Orthorhombic Ca2IrO4 from first principles

This crystal was modelled from Ca2RuO4 (Cmce) by replacing Ru by Ir.

VASP relaxed the cell in r2SCAN, with PBE PAW potentials (O, Ca_sv, Ir), a 520 eV cutoff, Gaussian smearing of 0.1 eV. A copy was also relaxed with PBEsol (Quantum ESPRESSO) and the machine-learned potential MACE-MPA-0.

Computing times, on virtual CPUs of a shared Intel Xeon server
Method | k-points | One run
r2SCAN (VASP) | 7×7×6 | not given
r2SCAN (GPAW) | 7×7×6 | 16 min on 8 CPUs
PBEsol (Quantum ESPRESSO) | 7×7×6 | not given
rSCAN (VASP) | 7×7×6 | not given
HSEsol (VASP) | 4×4×4 | not given
MACE-MPA-0 | n/a | under 1 s on 1 CPU
One run is the wall time to compute the 14-atom cell from scratch, at fixed geometry with those k-points, plus any analysis of its bands, orbitals and charges, which differs between methods.

A machine-learned potential finds that this structure, once disturbed, distorts and gains at least 21 meV per atom. The density of states is a broadened average over interpolated bands, and can be 20% or more from the value at the Fermi level itself.

{"space_group": "Cmce (No. 64)", "abc_angstrom": [12.441, 5.348, 5.358], "angles": [90, 90, 90], "sites": [["O", "8d", 0.1654, 0, 0], ["O", "8f", 0, 0.1769, 0.3228], ["Ca", "8d", 0.3482, 0, 0], ["Ir", "4a", 0, 0, 0]]}

At 0 K, MACE-MPA-0 finds it unstable, with imaginary vibration at the zone centre (down to 122i cm⁻¹).

Method | Formation energy (eV/atom) | Volume per atom (Å³) | Density of states within 0.4 eV of E_F (states/eV per atom)
r2SCAN | −2.222 | 12.73 | 0.48
PBEsol | −2.091 | 12.42 | 0.48
MACE-MPA-0 | −2.141 | 12.91 | n/a

It has no band gap in r2SCAN, and the states at the Fermi level are mainly Ir d and O p.